Relaxed structures: Pd

One point defect at a time was put into pure Pd: Pd vacancy; C interstitial. The perfect cell has 36 atoms. Its lattice was held, and the atoms relaxed.

A neutral Pd vacancy in Pd (P63/mmc), 36-atom cell, relaxed in PBEsol (VASP):
{"group": "P-6m2", "cell": {"a": 8.158, "c": 9.117}, "sites": [["Pd", "1b", 0, 0, 0.5], ["Pd", "1c", "1/3", "2/3", 0], ["Pd", "1d", "1/3", "2/3", 0.5], ["Pd", "1e", "2/3", "1/3", 0], ["Pd", "1f", "2/3", "1/3", 0.5], ["Pd", "6l", 0.0004, 0.327, 0], ["Pd", "6m", 0.3331, 0.0005, 0.5], ["Pd", "6n", 0.2199, 0.1099, 0.2459], ["Pd", "6n", 0.2221, 0.4442, 0.2494], ["Pd", "6n", 0.5554, 0.1107, 0.2486]]}

A neutral C interstitial in Pd (P63/mmc), 36-atom cell, relaxed in PBEsol (VASP):
{"group": "P-3m1", "cell": {"a": 8.158, "c": 9.117}, "sites": [["C", "1a", 0, 0, 0], ["Pd", "6i", 0.1105, 0.5552, 0.6255], ["Pd", "6i", 0.1112, 0.5556, 0.1248], ["Pd", "6i", 0.1116, 0.2233, 0.6228], ["Pd", "6i", 0.114, 0.2279, 0.1295], ["Pd", "6i", 0.223, 0.446, 0.3762], ["Pd", "6i", 0.2238, 0.4475, 0.8737]]}
